Relaxed structures: Pd7ZnAs2Te2

In Pd7ZnAs2Te2, one Pd atom in 28 (6-fold site) was replaced by Ni, In or Pt. All runs used one cell of 48 atoms, in which the atoms and the lattice relaxed.

Pd7ZnAs2Te2 (C2/m), relaxed in r2SCAN:
{"group": "C2/m", "cell": {"a": 5.566, "b": 5.569, "c": 14.837, "beta": 100.77}, "sites": [["As", "4i", 0.1161, 0, 0.2323], ["Pd", "2a", 0, 0, 0], ["Pd", "4i", 0.2002, 0, 0.3992], ["Pd", "8j", 0.1834, 0.25, 0.867], ["Te", "4i", 0.2081, 0.5, 0.4153], ["Zn", "2b", 0, 0.5, 0]]}

Pd7ZnAs2Te2 (C2/m), relaxed in PBEsol:
{"group": "C2/m", "cell": {"a": 5.51, "b": 5.511, "c": 14.785, "beta": 100.71}, "sites": [["As", "4i", 0.1166, 0, 0.2331], ["Pd", "2a", 0, 0, 0], ["Pd", "4i", 0.2003, 0, 0.3992], ["Pd", "8j", 0.1833, 0.2501, 0.8669], ["Te", "4i", 0.2089, 0.5, 0.4166], ["Zn", "2b", 0, 0.5, 0]]}

Ni substituting for Pd (6-fold site) in Pd7ZnAs2Te2 (C2/m), 1 in 28, relaxed in r2SCAN:
48
Lattice="-7.8527 0.0014 -0.0022 -0.0014 7.8527 0.0022 1.9588 1.9588 -14.5421" pbc="T T T"
Pd -1.968 1.959 -14.53
Zn -3.927 3.928 -14.535
Zn -0.01 3.927 -14.532
Pd -5.895 5.886 -14.53
Pd -1.968 5.886 -14.532
Zn -3.927 7.845 -14.532
Zn -0.01 7.844 -14.531
Pd -3.929 1.961 -12.604
Pd -0.005 1.96 -12.603
Pd -5.893 3.925 -12.604
Pd -1.968 3.937 -12.571
Pd -3.917 5.887 -12.571
Pd -0.019 5.886 -12.569
Pd -5.894 7.849 -12.603
Pd -1.968 7.836 -12.569
As -5.894 1.96 -11.16
As -1.967 1.96 -11.156
As -5.894 5.887 -11.156
As -1.968 5.887 -11.058
Pd -5.889 1.965 -8.756
Pd -1.963 1.964 -8.73
Pd -5.89 5.891 -8.73
Ni -1.964 5.89 -8.737
Te -3.851 4.003 -8.529
Te -0.072 3.999 -8.529
Te -3.855 7.782 -8.529
Te -0.078 7.776 -8.525
Te -1.969 5.885 -6.165
Te -5.892 1.962 -6.067
Te -1.968 1.961 -6.031
Te -5.893 5.886 -6.031
Pd -3.923 3.931 -5.825
Pd -0.013 3.931 -5.825
Pd -3.923 7.841 -5.825
Pd -0.014 7.84 -5.82
As -3.929 3.925 -3.388
As -0.001 3.926 -3.388
As -3.928 7.853 -3.388
As -0.002 7.852 -3.385
Pd -3.927 1.962 -1.937
Pd -0.002 1.963 -1.938
Pd -5.892 3.928 -1.937
Pd -1.964 3.927 -1.935
Pd -3.927 5.89 -1.935
Pd -0.003 5.888 -1.935
Pd -5.891 7.852 -1.938
Pd -1.966 7.851 -1.935
Pd 0 0 0.001

Ni substituting for Pd (6-fold site) in Pd7ZnAs2Te2 (C2/m), 1 in 28, relaxed in PBEsol:
48
Lattice="-7.774 0.0007 -0.0013 -0.0007 7.774 0.0013 1.9409 1.9409 -14.4881" pbc="T T T"
Pd -1.947 1.941 -14.476
Pd 1.941 1.941 -14.486
Zn -3.886 3.889 -14.48
Zn -0.007 3.889 -14.478
Pd -5.834 5.828 -14.476
Pd -1.947 5.828 -14.477
Zn -3.886 7.768 -14.478
Zn -0.007 7.767 -14.477
Pd -3.888 1.943 -12.553
Pd -0.002 1.942 -12.552
Pd -5.832 3.886 -12.553
Pd -5.832 7.772 -12.552
Pd -1.945 3.899 -12.524
Pd -3.876 5.829 -12.524
Pd -0.016 5.829 -12.523
Pd -1.946 7.759 -12.523
As -5.832 1.942 -11.101
As -1.945 1.942 -11.101
As -5.833 5.83 -11.101
As -1.946 5.829 -11.008
Pd -5.829 1.946 -8.713
Pd -1.942 1.946 -8.695
Pd -5.828 5.833 -8.695
Ni -1.942 5.832 -8.716
Te -3.817 3.957 -8.483
Te -0.064 3.955 -8.483
Te -3.819 7.71 -8.483
Te -0.068 7.706 -8.481
Te -1.949 5.826 -6.172
Te -5.834 1.941 -6.054
Te -1.948 1.941 -6.024
Te -5.834 5.826 -6.024
Pd -3.883 3.891 -5.804
Pd -0.013 3.892 -5.805
Pd -3.883 7.762 -5.805
Pd -0.013 7.761 -5.801
As -3.889 3.886 -3.387
As -0.002 3.887 -3.388
As -3.888 7.773 -3.388
As -0.002 7.773 -3.386
Pd -3.888 1.942 -1.931
Pd -0.002 1.943 -1.933
Pd -5.833 3.887 -1.931
Pd -1.944 3.886 -1.929
Pd -3.888 5.83 -1.929
Pd -0.003 5.829 -1.929
Pd -5.831 7.773 -1.933
Pd -1.946 7.772 -1.929

In substituting for Pd (6-fold site) in Pd7ZnAs2Te2 (C2/m), 1 in 28, relaxed in r2SCAN:
48
Lattice="-7.9346 0.0018 -0.0056 -0.0018 7.9346 0.0056 1.9727 1.9727 -14.5491" pbc="T T T"
Pd -1.996 3.931 -12.665
Pd -4.005 5.941 -12.665
Pd 0.01 5.941 -12.654
Pd -1.996 7.947 -12.654
Pd -3.976 1.973 -12.646
Pd -0.015 1.971 -12.641
Pd -5.963 3.96 -12.646
Pd -5.966 7.922 -12.641
As -2.001 5.935 -11.328
As -5.962 1.974 -11.227
As -1.996 1.974 -11.191
As -5.963 5.94 -11.191
Pd -5.953 1.983 -8.756
Pd -1.987 1.983 -8.752
Pd -5.954 5.949 -8.752
In -1.987 5.949 -8.641
Te -4.054 3.882 -8.496
Te 0.08 3.882 -8.488
Te -4.054 8.016 -8.488
Te 0.078 8.014 -8.494
Te -5.956 1.98 -5.994
Te -1.987 1.979 -6.033
Te -5.957 5.949 -6.033
Pd -3.98 3.956 -5.791
Pd 0.001 3.958 -5.786
Pd -3.979 7.937 -5.786
Pd -0.001 7.935 -5.792
Te -1.991 5.946 -5.727
As -3.975 3.962 -3.362
As 0.004 3.964 -3.358
As -3.973 7.941 -3.358
As 0.003 7.939 -3.363
Pd -3.968 1.986 -1.93
Pd -0.001 1.981 -1.929
Pd -5.951 3.968 -1.93
Pd -1.987 3.966 -1.935
Pd -3.97 5.95 -1.935
Pd 0 5.953 -1.929
Pd -5.955 7.935 -1.929
Pd -1.983 7.936 -1.929
Zn -5.956 1.981 -0.019
Zn -1.982 1.981 -0.017
Pd -3.965 3.971 -0.011
Pd -0.006 3.969 -0.02
Zn -5.956 5.954 -0.017
Zn -1.983 5.954 -0.018
Pd -3.967 7.93 -0.02
Pd -0.004 7.932 -0.004

In substituting for Pd (6-fold site) in Pd7ZnAs2Te2 (C2/m), 1 in 28, relaxed in PBEsol:
48
Lattice="-7.8516 0.0021 -0.0047 -0.0021 7.8516 0.0047 1.9536 1.9536 -14.4951" pbc="T T T"
Pd -3.933 1.954 -12.597
Pd -0.014 1.952 -12.594
Pd -5.9 3.921 -12.597
Pd -1.974 3.894 -12.61
Pd -3.959 5.879 -12.61
Pd 0.008 5.879 -12.606
Pd -5.902 7.84 -12.594
Pd -1.974 7.862 -12.606
As -1.977 5.876 -11.26
As -5.899 1.954 -11.172
As -1.973 1.953 -11.137
As -5.901 5.88 -11.137
Pd -5.889 1.964 -8.721
Pd -1.965 1.963 -8.72
Pd -5.89 5.889 -8.72
In -1.965 5.889 -8.586
Te -4.016 3.838 -8.454
Te 0.085 7.939 -8.452
Te 0.087 3.837 -8.446
Te -4.017 7.941 -8.446
Te -5.892 1.962 -5.983
Te -1.966 1.96 -6.029
Te -5.893 5.888 -6.029
Pd -3.935 3.919 -5.779
Pd 0 3.918 -5.773
Pd -3.935 7.854 -5.773
Pd 0 7.853 -5.779
Te -1.967 5.887 -5.678
As -3.93 3.924 -3.367
As 0 3.924 -3.363
As -3.93 7.854 -3.363
As 0 7.854 -3.368
Pd -3.928 1.964 -1.93
Pd -0.002 1.96 -1.928
Pd -5.889 3.926 -1.93
Pd -1.967 3.923 -1.926
Pd -3.931 5.887 -1.926
Pd 0 5.89 -1.924
Pd -5.893 7.852 -1.928
Pd -1.964 7.853 -1.924
Zn -5.894 1.96 -0.02
Zn -1.962 1.96 -0.017
Pd -3.928 3.926 -0.011
Pd -0.003 3.925 -0.02
Zn -5.894 5.891 -0.017
Zn -1.963 5.89 -0.018
Pd -3.928 7.85 -0.02
Pd -0.003 7.851 -0.006

Pt substituting for Pd (6-fold site) in Pd7ZnAs2Te2 (C2/m), 1 in 28, relaxed in r2SCAN:
48
Lattice="-7.8778 0.0018 -0.0025 -0.0018 7.8778 0.0025 1.9643 1.9643 -14.5614" pbc="T T T"
Zn -3.944 3.936 -14.56
Pd -1.973 5.907 -14.559
Pd 1.961 5.906 -14.558
Pd -1.974 9.84 -14.558
Pd -3.943 1.966 -12.631
Pd -0.005 1.965 -12.627
Pd -5.913 3.937 -12.631
Pd -1.974 3.936 -12.621
Pd -3.943 5.906 -12.621
Pd -0.007 5.905 -12.617
Pd -5.914 7.874 -12.627
Pd -1.975 7.873 -12.617
As -5.913 1.967 -11.19
As -1.975 1.966 -11.18
As -5.913 5.905 -11.18
As -1.975 5.904 -11.168
Pd -5.909 1.97 -8.774
Pd -1.97 1.97 -8.749
Pd -5.91 5.909 -8.749
Pt -1.972 5.907 -8.741
Te -3.911 3.969 -8.521
Te -0.032 3.969 -8.519
Te -3.911 7.848 -8.519
Te -0.033 7.846 -8.515
Te -5.912 1.968 -6.068
Te -1.974 1.966 -6.044
Te -5.914 5.906 -6.044
Te -1.977 5.902 -6.036
Pd -3.947 3.933 -5.817
Pd -0.003 3.933 -5.815
Pd -3.946 7.876 -5.815
Pd -0.004 7.875 -5.811
As -3.945 3.935 -3.383
As 0.003 3.935 -3.38
As -3.945 7.883 -3.38
As 0.002 7.882 -3.377
Pd -3.939 1.97 -1.932
Pd -0.002 1.969 -1.931
Pd -5.909 3.941 -1.932
Pd -1.971 3.94 -1.938
Pd -3.94 5.909 -1.938
Pd -0.003 5.908 -1.937
Pd -5.91 7.878 -1.931
Pd -1.972 7.876 -1.937
Zn -1.971 1.971 0.001
Zn -5.909 5.909 0.001
Zn -1.971 5.908 0.002
Pd -0.004 7.876 0.001

Pt substituting for Pd (6-fold site) in Pd7ZnAs2Te2 (C2/m), 1 in 28, relaxed in PBEsol:
48
Lattice="-7.8001 0.0008 -0.0017 -0.0008 7.8001 0.0017 1.9466 1.9466 -14.5108" pbc="T T T"
Zn -3.903 3.898 -14.51
Pd 1.944 5.849 -14.508
Pd -1.952 9.745 -14.508
Pd -3.902 1.948 -12.585
Pd -0.003 1.948 -12.582
Pd -5.853 3.899 -12.585
Pd -1.952 3.899 -12.577
Pd -3.902 5.849 -12.577
Pd -0.004 5.848 -12.574
Pd -5.853 7.798 -12.582
Pd -1.953 7.797 -12.574
As -5.853 1.948 -11.139
As -1.953 1.948 -11.13
As -5.853 5.848 -11.13
As -1.953 5.848 -11.123
Pd -5.849 1.952 -8.737
Pd -1.949 1.952 -8.719
Pd -5.849 5.852 -8.719
Pt -1.95 5.851 -8.709
Te -3.88 3.921 -8.472
Te -0.019 3.921 -8.47
Te -3.88 7.782 -8.47
Te -0.02 7.781 -8.468
Te -5.854 1.947 -6.058
Te -1.954 1.946 -6.041
Te -5.855 5.847 -6.041
Te -1.956 5.845 -6.024
Pd -3.908 3.893 -5.797
Pd -0.002 3.893 -5.795
Pd -3.908 7.799 -5.795
Pd -0.003 7.798 -5.792
As -3.905 3.896 -3.382
As 0.002 3.896 -3.38
As -3.905 7.803 -3.38
As 0.002 7.803 -3.378
Pd -3.901 1.95 -1.928
Pd -0.002 1.95 -1.927
Pd -5.851 3.9 -1.928
Pd -1.951 3.9 -1.932
Pd -3.901 5.85 -1.932
Pd -0.003 5.849 -1.931
Pd -5.851 7.799 -1.927
Pd -1.952 7.798 -1.931
Zn -1.951 1.951 0.001
Pd -3.898 3.902 0.001
Zn -5.85 5.85 0.001
Zn -1.951 5.85 0.001
Pd -0.003 7.798 0
